Relaxed structures: Pb4SnS2Se3

Biaxial strain was applied to Pb4SnS2Se3 in the (0001) plane. Positive strain is tensile. Indices refer to the conventional cell of the ordered crystal (R-3m). The atoms and the rest of the lattice relaxed, so that the only stress is the imposed one.

Pb4SnS2Se3 (R-3m), relaxed in LDA (SIESTA):
{"group": "R-3m", "cell": {"a": 4.226, "c": 51.683}, "sites": [["Pb", "6c", 0, 0, 0.0988], ["Pb", "6c", 0, 0, 0.2986], ["S", "6c", 0, 0, 0.4001], ["Se", "3a", 0, 0, 0], ["Se", "6c", 0, 0, 0.1996], ["Sn", "3b", 0, 0, 0.5]]}

Pb4SnS2Se3 (R-3m), -2% biaxial strain in the (0001) plane, relaxed in r2SCAN (VASP):
{"group": "R-3m", "cell": {"a": 4.203, "c": 53.614}, "sites": [["Pb", "6c", 0, 0, 0.0991], ["Pb", "6c", 0, 0, 0.2987], ["S", "6c", 0, 0, 0.4003], ["Se", "3a", 0, 0, 0], ["Se", "6c", 0, 0, 0.1993], ["Sn", "3b", 0, 0, 0.5]]}

Pb4SnS2Se3 (R-3m), -2% biaxial strain in the (0001) plane, relaxed in PBEsol (VASP):
{"group": "R-3m", "cell": {"a": 4.152, "c": 53.011}, "sites": [["Pb", "6c", 0, 0, 0.099], ["Pb", "6c", 0, 0, 0.2986], ["S", "6c", 0, 0, 0.4003], ["Se", "3a", 0, 0, 0], ["Se", "6c", 0, 0, 0.1993], ["Sn", "3b", 0, 0, 0.5]]}

Pb4SnS2Se3 (R-3m), -1% biaxial strain in the (0001) plane, relaxed in r2SCAN (VASP):
{"group": "R-3m", "cell": {"a": 4.246, "c": 53.077}, "sites": [["Pb", "6c", 0, 0, 0.0991], ["Pb", "6c", 0, 0, 0.2987], ["S", "6c", 0, 0, 0.4002], ["Se", "3a", 0, 0, 0], ["Se", "6c", 0, 0, 0.1994], ["Sn", "3b", 0, 0, 0.5]]}

Pb4SnS2Se3 (R-3m), -1% biaxial strain in the (0001) plane, relaxed in PBEsol (VASP):
{"group": "R-3m", "cell": {"a": 4.194, "c": 52.455}, "sites": [["Pb", "6c", 0, 0, 0.099], ["Pb", "6c", 0, 0, 0.2986], ["S", "6c", 0, 0, 0.4002], ["Se", "3a", 0, 0, 0], ["Se", "6c", 0, 0, 0.1994], ["Sn", "3b", 0, 0, 0.5]]}

Pb4SnS2Se3 (R-3m), +1% biaxial strain in the (0001) plane, relaxed in r2SCAN (VASP):
{"group": "R-3m", "cell": {"a": 4.332, "c": 51.995}, "sites": [["Pb", "6c", 0, 0, 0.099], ["Pb", "6c", 0, 0, 0.2986], ["S", "6c", 0, 0, 0.4002], ["Se", "3a", 0, 0, 0], ["Se", "6c", 0, 0, 0.1994], ["Sn", "3b", 0, 0, 0.5]]}

Pb4SnS2Se3 (R-3m), +1% biaxial strain in the (0001) plane, relaxed in PBEsol (VASP):
{"group": "R-3m", "cell": {"a": 4.279, "c": 51.338}, "sites": [["Pb", "6c", 0, 0, 0.0989], ["Pb", "6c", 0, 0, 0.2986], ["S", "6c", 0, 0, 0.4002], ["Se", "3a", 0, 0, 0], ["Se", "6c", 0, 0, 0.1994], ["Sn", "3b", 0, 0, 0.5]]}

Pb4SnS2Se3 (R-3m), +2% biaxial strain in the (0001) plane, relaxed in r2SCAN (VASP):
{"group": "R-3m", "cell": {"a": 4.375, "c": 51.45}, "sites": [["Pb", "6c", 0, 0, 0.099], ["Pb", "6c", 0, 0, 0.2986], ["S", "6c", 0, 0, 0.4002], ["Se", "3a", 0, 0, 0], ["Se", "6c", 0, 0, 0.1994], ["Sn", "3b", 0, 0, 0.5]]}

Pb4SnS2Se3 (R-3m), +2% biaxial strain in the (0001) plane, relaxed in PBEsol (VASP):
{"group": "R-3m", "cell": {"a": 4.321, "c": 50.77}, "sites": [["Pb", "6c", 0, 0, 0.0989], ["Pb", "6c", 0, 0, 0.2986], ["S", "6c", 0, 0, 0.4002], ["Se", "3a", 0, 0, 0], ["Se", "6c", 0, 0, 0.1994], ["Sn", "3b", 0, 0, 0.5]]}

Pb4SnS2Se3 (R-3m), +2% biaxial strain in the (0001) plane, relaxed in LDA (SIESTA):
{"group": "R-3m", "cell": {"a": 4.311, "c": 50.499}, "sites": [["Pb", "6c", 0, 0, 0.0987], ["Pb", "6c", 0, 0, 0.2986], ["S", "6c", 0, 0, 0.4001], ["Se", "3a", 0, 0, 0], ["Se", "6c", 0, 0, 0.1997], ["Sn", "3b", 0, 0, 0.5]]}

Pb4SnS2Se3 (R-3m), +2% biaxial strain in the (0001) plane, other dimensions held, relaxed in r2SCAN (VASP):
{"group": "R-3m", "cell": {"a": 4.375, "c": 52.542}, "sites": [["Pb", "6c", 0, 0, 0.099], ["Pb", "6c", 0, 0, 0.2987], ["S", "6c", 0, 0, 0.4002], ["Se", "3a", 0, 0, 0], ["Se", "6c", 0, 0, 0.1995], ["Sn", "3b", 0, 0, 0.5]]}

Pb4SnS2Se3 (R-3m), +2% biaxial strain in the (0001) plane, other dimensions held, relaxed in PBEsol (VASP):
{"group": "R-3m", "cell": {"a": 4.321, "c": 51.898}, "sites": [["Pb", "6c", 0, 0, 0.0989], ["Pb", "6c", 0, 0, 0.2986], ["S", "6c", 0, 0, 0.4002], ["Se", "3a", 0, 0, 0], ["Se", "6c", 0, 0, 0.1994], ["Sn", "3b", 0, 0, 0.5]]}
